Trigonal HfZr7N4 from first principles

HfZr7N4 was built from Hf2N (P-3m1) by replacing 87.5% of the Hf by Zr in an ordered pattern.

Structure relaxed by r2SCAN in a DFT program. Relaxed separately: PBEsol and the machine-learned potential PET-OMAD-S.

Computing times, on virtual CPUs of a shared Intel Xeon server
Method | k-points | One run
r2SCAN | 7×6×6 | 3.2 min on 1 CPU
PBEsol | 7×6×6 | 1.8 min on 1 CPU
r2SCAN+SOC | 7×6×6 | 4 min on 2 CPUs
PET-OMAD-S | n/a | under 1 s on 1 CPU
One run is the wall time to compute the 12-atom cell from scratch, at fixed geometry with those k-points, plus any analysis of its bands, orbitals and charges, which differs between methods.

The density of states is a broadened average over interpolated bands, and can be 20% or more from the value at the Fermi level itself.

The crystal is trigonal (P3m1). Its primitive cell in fractional coordinates:
a, b, c = 5.245, 6.563, 6.563 Å; α, β, γ = 120°, 90°, 90°
N 0.9978 0.9978 0.9956
N 0.9978 0.9978 0.5022
N 0.0012 0.5 0
N 0.9978 0.5044 0.5022
Zr 0.234 0.1667 0.3333
Zr 0.2443 0.1672 0.8336
Zr 0.2443 0.6664 0.3328
Zr 0.2443 0.6664 0.8336
Zr 0.7577 0.3338 0.1662
Zr 0.7577 0.3338 0.6675
Zr 0.7577 0.8325 0.1662
Hf 0.7654 0.8333 0.6667

Formation energy (eV/atom): r2SCAN gives −1.351, PBEsol gives −1.325, PET-OMAD-S gives −1.385
Volume per atom (Å³): r2SCAN gives 16.30, PBEsol gives 15.86, PET-OMAD-S gives 15.82
Bulk modulus (GPa): r2SCAN gives 158, PET-OMAD-S gives 146
Density of states within 0.4 eV of E_F (states/eV per atom): r2SCAN gives 0.70, PBEsol gives 0.78
Shear modulus (GPa): r2SCAN gives 57, PET-OMAD-S gives 75
Debye temperature from elasticity (K): r2SCAN gives 365, PET-OMAD-S gives 415

It has no band gap in r2SCAN, and the states at the Fermi level are mainly Zr d.

At 0 K, PBEsol finds almost no stiffness against one strain.